Relaxed structures: NbCo2

In NbCo2, every Co atom was replaced by Fe, Pd or Pt. Each began in the structure of NbCo2, and the atoms and the lattice relaxed within its symmetry.

NbCo2 (Immm), spin-polarized, relaxed in optB88-vdW (VASP):
{"group": "Immm", "cell": {"a": 2.741, "b": 3.525, "c": 8.09}, "sites": [["Co", "4i", 0, 0, 0.3209], ["Nb", "2a", 0, 0, 0]]}

NbFe2 (I4/mmm), spin-polarized, relaxed in optB88-vdW (VASP):
{"group": "I4/mmm", "cell": {"a": 3.073, "c": 8.642}, "sites": [["Fe", "4e", 0, 0, 0.3267], ["Nb", "2a", 0, 0, 0]]}

NbFe2 (I4/mmm), spin-polarized, relaxed in r2SCAN (VASP):
{"group": "I4/mmm", "cell": {"a": 3.075, "c": 8.718}, "sites": [["Fe", "4e", 0, 0, 0.3261], ["Nb", "2a", 0, 0, 0]]}

NbPd2 (Immm), relaxed in optB88-vdW (VASP):
{"group": "Immm", "cell": {"a": 2.85, "b": 3.962, "c": 8.462}, "sites": [["Nb", "2a", 0, 0, 0], ["Pd", "4i", 0, 0, 0.3337]]}

NbPt2 (Immm), relaxed in optB88-vdW (VASP):
{"group": "Immm", "cell": {"a": 2.838, "b": 4.003, "c": 8.582}, "sites": [["Nb", "2a", 0, 0, 0], ["Pt", "4i", 0, 0, 0.3357]]}

NbPt2 (Immm), held on the lattice of NbCo2, relaxed in PBEsol (our DFT code):
{"group": "Immm", "cell": {"a": 2.683, "b": 3.507, "c": 7.985}, "sites": [["Nb", "2a", 0, 0, 0], ["Pt", "4i", 0, 0, 0.3353]]}

NbPt2 (Immm), held on the lattice of NbCo2, relaxed in optB88-vdW (VASP):
{"group": "Immm", "cell": {"a": 2.741, "b": 3.525, "c": 8.089}, "sites": [["Nb", "2a", 0, 0, 0], ["Pt", "4i", 0, 0, 0.3351]]}
